Relaxed structures: PbCdSe2

One point defect at a time was put into PbCdSe2: Cd vacancy; Pb vacancy. The perfect cell has 28 atoms. Its lattice was held, and the atoms relaxed.

PbCdSe2 (R3m), relaxed in r2SCAN+rVV10+SOC (our DFT code):
{"group": "R3m", "cell": {"a": 4.205, "c": 23.341}, "sites": [["Cd", "3a", 0, 0, 0.9512], ["Pb", "3a", 0, 0, 0.1052], ["Se", "3a", 0, 0, 0.6635], ["Se", "3a", 0, 0, 0.8378]]}

PbCdSe2 (R3m), relaxed in SCAN+rVV10 (VASP):
{"group": "R3m", "cell": {"a": 4.21, "c": 23.351}, "sites": [["Cd", "3a", 0, 0, 0.049], ["Pb", "3a", 0, 0, 0.8946], ["Se", "3a", 0, 0, 0.1623], ["Se", "3a", 0, 0, 0.3364]]}

A neutral Cd vacancy in PbCdSe2 (R3m), 28-atom cell, relaxed in r2SCAN+rVV10 (our DFT code):
{"group": "R3", "cell": {"a": 11.13, "c": 23.318}, "sites": [["Cd", "9b", 0.0454, 0.2399, 0.7636], ["Cd", "9b", 0.1453, 0.7151, 0.089], ["Pb", "3a", 0, 0, 0.1992], ["Pb", "9b", 0.0518, 0.2298, 0.9236], ["Pb", "9b", 0.1389, 0.7157, 0.249], ["Se", "3a", 0, 0, 0.8074], ["Se", "3a", 0, 0, 0.9944], ["Se", "9b", 0.0465, 0.2336, 0.4739], ["Se", "9b", 0.0485, 0.2401, 0.6495], ["Se", "9b", 0.1283, 0.7116, 0.8107], ["Se", "9b", 0.1569, 0.7112, 0.9771]]}

A neutral Cd vacancy in PbCdSe2 (R3m), 28-atom cell, relaxed in rVV10 (VASP):
{"group": "R3", "cell": {"a": 11.355, "c": 23.687}, "sites": [["Cd", "9b", 0.0481, 0.8133, 0.4358], ["Cd", "9b", 0.1387, 0.4278, 0.76], ["Pb", "3a", 0, 0, 0.6602], ["Pb", "9b", 0.0508, 0.8056, 0.2749], ["Pb", "9b", 0.1562, 0.4376, 0.5991], ["Se", "3a", 0, 0, 0.0482], ["Se", "3a", 0, 0, 0.8603], ["Se", "9b", 0.0436, 0.8296, 0.5479], ["Se", "9b", 0.0441, 0.7925, 0.7134], ["Se", "9b", 0.1434, 0.4268, 0.8746], ["Se", "9b", 0.1463, 0.4334, 0.049]]}

A neutral Cd vacancy in PbCdSe2 (R3m), 28-atom cell, relaxed in r2SCAN+rVV10+SOC (our DFT code):
{"group": "R3", "cell": {"a": 11.124, "c": 23.341}, "sites": [["Cd", "9b", 0.0496, 0.8133, 0.1491], ["Cd", "9b", 0.138, 0.4271, 0.474], ["Pb", "3a", 0, 0, 0.3759], ["Pb", "9b", 0.0492, 0.805, 0.9882], ["Pb", "9b", 0.1556, 0.438, 0.3136], ["Se", "3a", 0, 0, 0.5758], ["Se", "3a", 0, 0, 0.7644], ["Se", "9b", 0.0448, 0.7956, 0.4286], ["Se", "9b", 0.0455, 0.8238, 0.261], ["Se", "9b", 0.1419, 0.4269, 0.5883], ["Se", "9b", 0.1474, 0.4332, 0.7645]]}

A neutral Cd vacancy in PbCdSe2 (R3m), 28-atom cell, relaxed in SCAN+rVV10 (VASP):
{"group": "R3", "cell": {"a": 11.14, "c": 23.351}, "sites": [["Cd", "9b", 0.0493, 0.8123, 0.1485], ["Cd", "9b", 0.1385, 0.4269, 0.4748], ["Pb", "3a", 0, 0, 0.3755], ["Pb", "9b", 0.0486, 0.8044, 0.9878], ["Pb", "9b", 0.1555, 0.437, 0.314], ["Se", "3a", 0, 0, 0.577], ["Se", "3a", 0, 0, 0.7649], ["Se", "9b", 0.0455, 0.8238, 0.2605], ["Se", "9b", 0.0457, 0.796, 0.428], ["Se", "9b", 0.1413, 0.4266, 0.5888], ["Se", "9b", 0.1466, 0.4325, 0.7646]]}

A neutral Pb vacancy in PbCdSe2 (R3m), 28-atom cell, relaxed in r2SCAN+rVV10 (our DFT code):
{"group": "R3", "cell": {"a": 11.13, "c": 23.318}, "sites": [["Cd", "3a", 0, 0, 0.966], ["Cd", "9b", 0.0446, 0.2381, 0.6189], ["Cd", "9b", 0.1408, 0.7113, 0.9428], ["Pb", "9b", 0.0566, 0.2408, 0.7789], ["Pb", "9b", 0.1393, 0.7213, 0.1047], ["Se", "3a", 0, 0, 0.6645], ["Se", "3a", 0, 0, 0.8469], ["Se", "9b", 0.0431, 0.2322, 0.3292], ["Se", "9b", 0.0495, 0.2387, 0.5045], ["Se", "9b", 0.1318, 0.7116, 0.6632], ["Se", "9b", 0.164, 0.7066, 0.8317]]}

A neutral Pb vacancy in PbCdSe2 (R3m), 28-atom cell, relaxed in rVV10 (VASP):
{"group": "R3", "cell": {"a": 11.355, "c": 23.687}, "sites": [["Cd", "3a", 0, 0, 0.0337], ["Cd", "9b", 0.0451, 0.8085, 0.7248], ["Cd", "9b", 0.1398, 0.4288, 0.0476], ["Pb", "9b", 0.0573, 0.8069, 0.5622], ["Pb", "9b", 0.1488, 0.4248, 0.8876], ["Se", "3a", 0, 0, 0.1534], ["Se", "3a", 0, 0, 0.3339], ["Se", "9b", 0.0384, 0.8376, 0.8359], ["Se", "9b", 0.0438, 0.7972, 0.0031], ["Se", "9b", 0.1444, 0.4345, 0.3363], ["Se", "9b", 0.1466, 0.4277, 0.1625]]}

A neutral Pb vacancy in PbCdSe2 (R3m), 28-atom cell, relaxed in r2SCAN+rVV10+SOC (our DFT code):
{"group": "R3", "cell": {"a": 11.124, "c": 23.341}, "sites": [["Cd", "3a", 0, 0, 0.033], ["Cd", "9b", 0.0442, 0.8056, 0.7236], ["Cd", "9b", 0.1392, 0.4281, 0.0476], ["Pb", "9b", 0.0514, 0.8046, 0.5615], ["Pb", "9b", 0.1498, 0.4279, 0.8875], ["Se", "3a", 0, 0, 0.1519], ["Se", "3a", 0, 0, 0.3375], ["Se", "9b", 0.0416, 0.8256, 0.8349], ["Se", "9b", 0.0461, 0.7993, 0.0033], ["Se", "9b", 0.1422, 0.4292, 0.1619], ["Se", "9b", 0.1447, 0.4353, 0.3392]]}

A neutral Pb vacancy in PbCdSe2 (R3m), 28-atom cell, relaxed in SCAN+rVV10 (VASP):
{"group": "R3", "cell": {"a": 11.14, "c": 23.351}, "sites": [["Cd", "3a", 0, 0, 0.0324], ["Cd", "9b", 0.0461, 0.8067, 0.7253], ["Cd", "9b", 0.1409, 0.4304, 0.0468], ["Pb", "9b", 0.0549, 0.8063, 0.5616], ["Pb", "9b", 0.1486, 0.4268, 0.8863], ["Se", "3a", 0, 0, 0.1521], ["Se", "3a", 0, 0, 0.3342], ["Se", "9b", 0.0402, 0.8312, 0.8359], ["Se", "9b", 0.0448, 0.798, 0.0039], ["Se", "9b", 0.1455, 0.4291, 0.1617], ["Se", "9b", 0.1455, 0.4352, 0.3393]]}
